Relaxed structures: In5N2As3

In In5N2As3, one In atom in 15 (site 2 of 5) was replaced by Fe or Hg. All runs used one cell of 30 atoms, in which the atoms and the lattice relaxed.

In5N2As3 (Cm), relaxed in PBEsol:
{"group": "Cm", "cell": {"a": 6.861, "b": 3.961, "c": 16.815, "beta": 97.84}, "sites": [["As", "2a", 0.2026, 0, 0.6082], ["As", "2a", 0.295, 0.5, 0.385], ["As", "2a", 0.4988, 0.5, 0.9966], ["In", "2a", 0.059, 0.5, 0.677], ["In", "2a", 0.1509, 0, 0.4525], ["In", "2a", 0.2421, 0.5, 0.226], ["In", "2a", 0.355, 0, 0.065], ["In", "2a", 0.4462, 0.5, 0.8385], ["N", "2a", 0.1022, 0.5, 0.8063], ["N", "2a", 0.3983, 0, 0.1948]]}

Fe substituting for In (site 2 of 5) in In5N2As3 (Cm), 1 in 15, spin-polarized, relaxed in PBEsol:
30
Lattice="-5.8787 -3.394 0 5.8788 -3.3943 0 1.9595 1.1313 16.6518" pbc="T T T"
As -5.835 -3.369 0.037
As -1.96 -3.444 0.036
As 1.916 -3.369 0.036
In -1.959 -3.4 2.676
In 1.955 -3.391 2.676
In 0.006 0.003 2.678
N 0 -4.521 3.231
N -1.963 -1.133 3.211
N 1.964 -1.133 3.231
In 0 -4.53 5.383
In -1.956 -1.129 5.366
In 1.956 -1.129 5.383
As -3.918 -2.262 6.561
As -0.004 -2.257 6.56
As 3.922 -2.269 6.56
In -4.004 -2.312 9.158
In 4.005 -2.314 9.158
In -0.001 -2.162 9.158
As -1.959 -3.396 10.229
As 1.958 -3.393 10.229
As 0.001 0.001 10.553
In -1.96 -3.395 12.875
In 1.959 -3.394 12.875
Fe 0 0 12.977
N 0 -4.758 13.338
N -1.759 -1.015 13.337
N 1.758 -1.015 13.338
In 0 -4.59 15.48
In -1.904 -1.099 15.48
In 1.904 -1.099 15.48

Hg substituting for In (site 2 of 5) in In5N2As3 (Cm), 1 in 15, relaxed in PBEsol:
30
Lattice="-5.9204 -3.4181 0.0001 5.9202 -3.4178 0 1.9733 1.1393 16.7792" pbc="T T T"
As -1.973 -3.409 0.074
As 1.981 -3.422 0.074
As -0.007 -0.004 0.072
In -1.974 -3.411 2.709
In 1.979 -3.422 2.709
In -0.007 -0.004 2.706
N 0 -4.559 3.249
N 1.972 -1.139 3.249
N -1.973 -1.139 3.264
In 0 -4.561 5.402
In -1.971 -1.138 5.416
In 1.97 -1.137 5.402
As -3.947 -2.279 6.573
As 0.003 -2.284 6.573
As 3.944 -2.273 6.573
In -3.966 -2.29 9.174
In 0.001 -2.26 9.173
In 3.963 -2.287 9.173
As -1.974 -3.417 10.321
As 1.974 -3.419 10.321
As -0.002 -0.001 10.359
In -1.974 -3.418 12.999
In 1.974 -3.418 12.999
Hg 0.002 0.001 12.998
N 0 -4.385 13.532
N -2.123 -1.226 13.532
N 2.123 -1.226 13.532
In 0 -4.551 15.649
In -1.978 -1.142 15.649
In 1.979 -1.143 15.649
